Computed properties of LiTcO4 (Cmcm)

LiTcO4 was built from LiMnO4 (Cmcm) by replacing Mn by Tc.

Method
VASP relaxed the cell in HSE06, with PBE PAW potentials (Li_sv, O, Tc_pv), a 520 eV cutoff, Gaussian smearing of 0.02 eV, 25% exact exchange screened at 0.2 1/Å, and energies, forces and stresses corrected to twice the k-points along each axis by r2SCAN's change. That geometry also served for TPSS (Quantum ESPRESSO). A copy was also relaxed with r2SCAN (VASP) and the machine-learned potential PET-OMat-S.

Computing times, on virtual CPUs of a shared Intel Xeon server
Method | k-points | One run
HSE06 (VASP) | 3×3×3 | not given
r2SCAN (VASP) | 5×5×4 | not given
TPSS (Quantum ESPRESSO) | 5×5×4 | 4.2 min on 8 CPUs
mTASK (VASP) | 5×5×4 | not given
r2SCANh (VASP) | 3×3×2 | not given
HSE06+BSE (VASP) | 5×5×4 | not given
PET-OMat-S | n/a | under 1 s on 1 CPU
One run is the wall time to compute the 12-atom cell from scratch, at fixed geometry with those k-points, plus any analysis of its bands, orbitals and charges, which differs between methods. Semilocal runs correct the energies, forces and stresses of HSE06 (VASP) for a coarse k-mesh, and a single run's time leaves them out. The time of a method with +BSE in its name includes its semilocal bands and screening, but not the run whose gap it borrows.

Optical values are for the mean permittivity over polarisations, from direct transitions, broadened by 0.1 eV or more, and lack excitons, local fields and phonons. They have a k-mesh of their own (10×10×8), which can leave them a few per cent off. For HSE06 they come from its own bands, often on a coarser mesh. The onset of absorption is not the band gap. In tests on known crystals, it was typically 23% too low in PBEsol and 8% too low in r2SCAN, but 9% too high with the hybrid HSE06. In tests on transparent crystals, the index at 589 nm was typically 11% too high in PBEsol and 6% too high in r2SCAN, and 3 or 4% off with the hybrid HSE06. The HSE06 k-mesh is coarse, which can put its gap about 0.05 eV off.

Structure
The crystal is orthorhombic (Cmcm). Its primitive cell in POSCAR format:
LiTcO4
1.0
2.8774 -4.2947 0
2.8774 4.2947 0
0 0 6.6352
Li O Tc
2 8 2
Direct
0 0 0.5
0 0 0
0.7642 0.2358 0.5438
0.2358 0.7642 0.4562
0.2358 0.7642 0.0438
0.7642 0.2358 0.9562
0.777 0.7058 0.75
0.223 0.2942 0.25
0.7058 0.777 0.25
0.2942 0.223 0.75
0.6507 0.3493 0.75
0.3493 0.6507 0.25

Li has 6 O at 2.05 to 2.25 Å; Tc has 4 O at 1.68 to 1.71 Å.

Properties
Property | HSE06 | r2SCAN | PET-OMat-S | TPSS
Band gap (eV) | 4.76 | 3.45 | n/a | 3.55
Formation energy (eV/atom) | −1.683 | −1.866 | n/a | n/a
Volume per atom (Å³) | 13.67 | 12.83 | 14.06 | n/a
Onset of strong absorption (10 per μm), in eV | 5.02 | 3.73 | n/a | n/a
Reflectance at 589 nm (%) | 10.9 | 15.5 | n/a | n/a
Refractive index at 589 nm | 1.99 | 2.30 | n/a | n/a

In HSE06 the valence edge is mainly O p. Excitons were added by the Bethe-Salpeter equation (HSE06+BSE, in VASP), on r2SCAN bands moved rigidly to the gap of HSE06. In tests, such excitons' binding energies lay 10 to 90% above those of published calculations. The ions are held still. In a polar crystal their screening weakens the real binding, at times severalfold if it is well under 1 eV. HSE06's gap is often 1 to 3 eV too narrow in a wide-gap crystal, and about 1 eV in a thin film, which puts the excitons too low by as much, and an index up to 15% too high. In HSE06+BSE, the lowest direct exciton's binding energy is 2.86 eV, the lowest bright exciton's energy is 3.46 eV and the onset of strong absorption is 3.42 eV. The binding energy counts from the smallest direct gap, and that exciton is dark or weak.

Stability
At 0 K, PBEsol in the program VASP finds no imaginary vibration at the zone centre.